Relaxed structures: Ni4SiGe3

Biaxial strain was applied to Ni4SiGe3 in the (001) plane. Positive strain is tensile. Indices refer to the conventional cell of the ordered crystal (Pm). The atoms and the rest of the lattice relaxed, so that the only stress is the imposed one.

Ni4SiGe3 (Pm), -2% biaxial strain in the (001) plane, relaxed in PBE (VASP):
{"group": "Pm", "cell": {"a": 5.251, "b": 3.368, "c": 5.927, "beta": 90.09}, "sites": [["Ge", "1a", 0.1868, 0, 0.4169], ["Ge", "1a", 0.6859, 0, 0.0786], ["Ge", "1b", 0.8094, 0.5, 0.5845], ["Ni", "1a", 0.0161, 0, 0.8138], ["Ni", "1a", 0.4982, 0, 0.6994], ["Ni", "1b", 0.4921, 0.5, 0.3038], ["Ni", "1b", 0.9995, 0.5, 0.1837], ["Si", "1b", 0.3121, 0.5, 0.9194]]}
